Computed properties of NbNiAs (P-62m)

NbNiAs was built from NbMnAs (P-62m) by replacing Mn by Ni.

We optimised the atoms and lattice with plane-wave PBEsol in VASP, keeping the symmetry. We then ran the hybrid HISS (our DFT code) on the result. For comparison we relaxed it with the machine-learned potential SevenNet-0 and r2SCAN (our DFT code).

Computing times, on virtual CPUs of a shared AMD EPYC server
Method | k-points | One run
PBEsol (VASP) | 5×5×8 | not given
r2SCAN (our DFT code) | 5×5×8 | 31 s on 1 CPU
HISS (our DFT code) | 5×5×8 | 96 s on 4 CPUs
SevenNet-0 | n/a | under 1 s on 1 CPU
PBEsol+DMFT (w2dynamics) | 12×8×8 | not given
One run is the wall time to compute the 9-atom cell from scratch, at fixed geometry with those k-points, plus any analysis of its bands, orbitals and charges, which differs between methods. DMFT's k-points and times are for primitive cells, which can have fewer atoms, and one run covers its bands and all the iterations of its loop.

The properties listed below are for a state with no moment on Ni. HISS tends to make a metal's bands too wide and its moments too large, so a GGA is often nearer to measurement. HISS is a doubly range-separated hybrid on PBE, with exact exchange only at middle range. The density of states is a broadened average over interpolated bands, and can be 20% or more from the value at the Fermi level itself.

{"space_group": "P-62m (No. 189)", "abc_angstrom": [6.125, 6.125, 3.861], "angles": [90, 90, 120], "sites": [["Ni", "3g", 0, 0.7505, 0.5], ["As", "1a", 0, 0, 0], ["As", "2d", 0.3333, 0.6667, 0.5], ["Nb", "3f", 0, 0.4158, 0]]}

Property | Method and value
Formation energy (eV/atom) | PBEsol gives −0.561, SevenNet-0 gives −0.481, r2SCAN gives −0.526
Volume per atom (Å³) | PBEsol gives 13.94, SevenNet-0 gives 14.42, r2SCAN gives 14.18
Bulk modulus (GPa) | SevenNet-0 gives 195, r2SCAN gives 197
Density of states at E_F (states/eV per atom) | PBEsol gives 0.64, HISS gives 0.41, r2SCAN gives 0.59
Shear modulus (GPa) | SevenNet-0 gives 46, r2SCAN gives 69
Debye temperature from elasticity (K) | SevenNet-0 gives 319, r2SCAN gives 386
Highest phonon at Γ (cm⁻¹) | SevenNet-0 gives 235, r2SCAN gives 291

It has no band gap in PBEsol, and the states at the Fermi level are mainly Nb d and Ni d. It has none in HISS either. Dynamical mean-field theory (PBEsol+DMFT in w2dynamics; U = 3 eV and J = 0.48 eV on Nb d; U = 8.5 eV and J = 0.93 eV on Ni d; a static U of 2 eV on As p) describes the paramagnet at 600 K. Such results depend on U and J, and some true Mott insulators stay metals. The paramagnet is a Fermi liquid. It has a mass enhancement of 1.2 and no large unscreened d moment.

At 0 K, PBEsol in our DFT code finds no imaginary vibration at the zone centre, though SevenNet-0 finds a vibration that is very soft or unstable.